Relaxed structures: Ba2RhPdGa

The amount of Rb in Ba2RhPdGa was varied, by putting it in place of one Ba atom (10-fold site) in cells of 20 and 10 atoms. In each cell the atoms and the lattice relaxed.

Ba2RhPdGa (P4/nmm), relaxed in r2SCAN+SOC:
{"group": "P4/nmm", "origin": 2, "cell": {"a": 4.494, "c": 14.853}, "sites": [["Ba", "2c", 0.25, 0.25, 0.3965], ["Ba", "2c", 0.25, 0.25, 0.8303], ["Ga", "2c", 0.25, 0.25, 0.0732], ["Pd", "2c", 0.25, 0.25, 0.6143], ["Rh", "2a", 0.25, 0.75, 0]]}

Ba2RhPdGa (P4/nmm), relaxed in HISS:
{"group": "P4/nmm", "origin": 2, "cell": {"a": 4.511, "c": 14.971}, "sites": [["Ba", "2c", 0.25, 0.25, 0.3958], ["Ba", "2c", 0.25, 0.25, 0.8327], ["Ga", "2c", 0.25, 0.25, 0.0688], ["Pd", "2c", 0.25, 0.25, 0.6144], ["Rh", "2a", 0.25, 0.75, 0]]}

Ba2RhPdGa (P4/nmm), relaxed in HSE06:
{"group": "P4/nmm", "origin": 2, "cell": {"a": 4.514, "c": 14.919}, "sites": [["Ba", "2c", 0.25, 0.25, 0.3961], ["Ba", "2c", 0.25, 0.25, 0.832], ["Ga", "2c", 0.25, 0.25, 0.0704], ["Pd", "2c", 0.25, 0.25, 0.6143], ["Rh", "2a", 0.25, 0.75, 0]]}

Rb substituting for Ba (10-fold site) in Ba2RhPdGa (P4/nmm), 12.5% Rb, relaxed in r2SCAN:
20
Lattice="-4.4807 4.4807 0 -4.4807 -4.4807 0 4.4807 0 15.1533" pbc="T T T"
Ga -4.481 -2.24 0.98
Ga -4.481 2.24 0.98
Ba -2.24 0 2.476
Rb -6.721 0 2.767
Pd -2.24 0 5.723
Ba -4.481 -2.24 6.112
Ba -4.481 2.24 6.112
Pd -6.721 0 6.193
Ba -2.24 0 9.053
Pd 0 -2.24 9.349
Ba 2.24 0 9.306
Pd 0 2.24 9.349
Ba 0 -2.24 12.565
Ba 0 2.24 12.565
Ga 2.24 0 13.956
Ga -2.24 0 14.062
Rh -2.24 -2.255 15.073
Rh -4.496 0 15.073
Rh 0.015 0 15.073
Rh -2.24 2.255 15.073

Rb substituting for Ba (10-fold site) in Ba2RhPdGa (P4/nmm), 12.5% Rb, relaxed in PBEsol:
20
Lattice="-4.4238 4.4238 0 -4.4238 -4.4238 0 4.4238 0 14.8101" pbc="T T T"
Ga -4.424 -2.212 0.999
Ga -4.424 2.212 0.999
Ba -2.212 0 2.426
Rb -6.636 0 2.753
Pd -2.212 0 5.601
Ba -4.424 -2.212 5.975
Ba -4.424 2.212 5.975
Pd -6.636 0 6.095
Ba -2.212 0 8.887
Pd 0 -2.212 9.124
Ba 2.212 0 9.112
Pd 0 2.212 9.124
Ba 0 -2.212 12.257
Ba 0 2.212 12.257
Ga -2.212 0 13.577
Ga 2.212 0 13.68
Rh -2.212 -2.191 14.72
Rh -4.403 0 14.72
Rh -0.021 0 14.72
Rh -2.212 2.191 14.72

Rb substituting for Ba (10-fold site) in Ba2RhPdGa (P4/nmm), 12.5% Rb, relaxed in HISS:
20
Lattice="-4.5138 4.5138 0 -4.5138 -4.5138 0 4.5138 0 15.2873" pbc="T T T"
Ga -4.514 -2.257 0.889
Ga -4.514 2.257 0.889
Ba -2.257 0 2.432
Rb -6.771 0 2.763
Pd -2.257 0 5.741
Ba -4.514 -2.257 6.176
Ba -4.514 2.257 6.176
Pd -6.771 0 6.274
Ba -2.257 0 9.067
Pd 0 -2.257 9.447
Pd 0 2.257 9.447
Ba 2.257 0 9.479
Ba 0 -2.257 12.722
Ba 0 2.257 12.722
Ga 2.257 0 14
Ga -2.257 0 14.454
Rh 2.257 -2.202 15.192
Rh 0.055 0 15.192
Rh 4.459 0 15.192
Rh 2.257 2.202 15.192

Rb substituting for Ba (10-fold site) in Ba2RhPdGa (P4/nmm), 12.5% Rb, relaxed in HSE06:
20
Lattice="-4.5092 4.5092 0 -4.5092 -4.5092 0 4.5092 0 15.2495" pbc="T T T"
Ga -4.509 -2.255 0.921
Ga -4.509 2.255 0.921
Ba -2.255 0 2.458
Rb -6.764 0 2.772
Pd -2.255 0 5.733
Ba -4.509 -2.255 6.165
Ba -4.509 2.255 6.165
Pd -6.764 0 6.26
Ba -2.255 0 9.05
Pd 0 -2.255 9.421
Ba 2.255 0 9.445
Pd 0 2.255 9.421
Ba 0 -2.255 12.681
Ba 0 2.255 12.681
Ga 2.255 0 13.921
Ga -2.255 0 14.396
Rh 2.255 -2.191 15.146
Rh 0.064 0 15.146
Rh 4.446 0 15.146
Rh 2.255 2.191 15.146

Rb substituting for Ba (10-fold site) in Ba2RhPdGa (P4/nmm), 25% Rb, relaxed in r2SCAN:
10
Lattice="4.4922 0 0 0 4.4922 0 0 0 15.5242" pbc="T T T"
Ga 0 2.246 0.805
Rb 2.246 0 2.713
Pd 2.246 0 6.241
Ba 0 2.246 6.432
Ba 2.246 0 9.449
Pd 0 2.246 9.649
Ba 0 2.246 12.838
Ga 2.246 0 14.337
Rh 0 0 15.341
Rh 2.246 2.246 15.341

Rb substituting for Ba (10-fold site) in Ba2RhPdGa (P4/nmm), 25% Rb, relaxed in PBEsol:
10
Lattice="4.4398 0 0 0 4.4398 0 0 0 15.1712" pbc="T T T"
Ga 0 2.22 0.819
Rb 2.22 0 2.679
Pd 2.22 0 6.142
Ba 0 2.22 6.289
Ba 2.22 0 9.267
Pd 0 2.22 9.417
Ba 0 2.22 12.524
Ga 2.22 0 13.943
Rh 0 0 14.974
Rh 2.22 2.22 14.974

Rb substituting for Ba (10-fold site) in Ba2RhPdGa (P4/nmm), 25% Rb, relaxed in r2SCAN+SOC:
10
Lattice="4.4915 0 0 0 4.4915 0 0 0 15.5279" pbc="T T T"
Ga 0 2.246 0.805
Rb 2.246 0 2.715
Pd 2.246 0 6.244
Ba 0 2.246 6.433
Ba 2.246 0 9.45
Pd 0 2.246 9.652
Ba 0 2.246 12.839
Ga 2.246 0 14.339
Rh 0 0 15.345
Rh 2.246 2.246 15.345

Rb substituting for Ba (10-fold site) in Ba2RhPdGa (P4/nmm), 25% Rb, relaxed in HISS:
10
Lattice="4.5219 0 0 0 4.5219 0 0 0 15.691" pbc="T T T"
Ga 0 2.261 0.721
Rb 2.261 0 2.702
Pd 2.261 0 6.292
Ba 0 2.261 6.511
Ba 2.261 0 9.548
Pd 0 2.261 9.773
Ba 0 2.261 13.006
Ga 2.261 0 14.591
Rh 0 0 15.502
Rh 2.261 2.261 15.502

Rb substituting for Ba (10-fold site) in Ba2RhPdGa (P4/nmm), 25% Rb, relaxed in HSE06:
10
Lattice="4.5184 0 0 0 4.5184 0 0 0 15.6511" pbc="T T T"
Ga 0 2.259 0.752
Rb 2.259 0 2.708
Pd 2.259 0 6.284
Ba 0 2.259 6.507
Ba 2.259 0 9.531
Pd 0 2.259 9.743
Ba 0 2.259 12.965
Ga 2.259 0 14.505
Rh 0 0 15.456
Rh 2.259 2.259 15.456
